CaZn2AsBi (P3m1)

CaZn2AsBi was derived from CaMg2SbBi (P3m1; itself made from CaMg2Bi2 by substitution) by replacing Sb by As, then replacing Mg by Zn.

Structure relaxed by PBEsol in the program GPAW. Relaxed separately: the machine-learned potential PET-OMAD-S.

Computing times, on virtual CPUs of a shared server
Method | k-points | One run
PBEsol (GPAW) | 10×10×5 | 3.8 min on 2 CPUs
PET-OMAD-S | n/a | 1 s on 1 CPU
One run is the wall time to compute the 5-atom cell from scratch, at fixed geometry with those k-points, plus any analysis of its bands, orbitals and charges, which differs between methods.

The density of states is a broadened average over interpolated bands, and can be 20% or more from the value at the Fermi level itself.

Property | PBEsol | PET-OMAD-S
Formation energy (eV/atom) | −0.419 | −0.420
Volume per atom (Å³) | 23.42 | 23.44
Bulk modulus (GPa) | n/a | 49
Density of states at E_F (states/eV per atom) | 0.07 | n/a

It has no band gap in PBEsol.

At 0 K, PET-OMAD-S finds no imaginary vibration in a supercell of 20 atoms.

The crystal is trigonal (P3m1). Its primitive cell in JSON:
{"lattice_angstrom": [[4.3207, 0.0, 0.0], [-2.1604, 3.7418, 0.0], [0.0, 0.0, 7.2442]], "species": ["Zn", "Zn", "Ca", "As", "Bi"], "fractional": [[0.6667, 0.3333, 0.3607], [0.3333, 0.6667, 0.6082], [0.0, 0.0, 0.0252], [0.3333, 0.6667, 0.2566], [0.6667, 0.3333, 0.7493]]}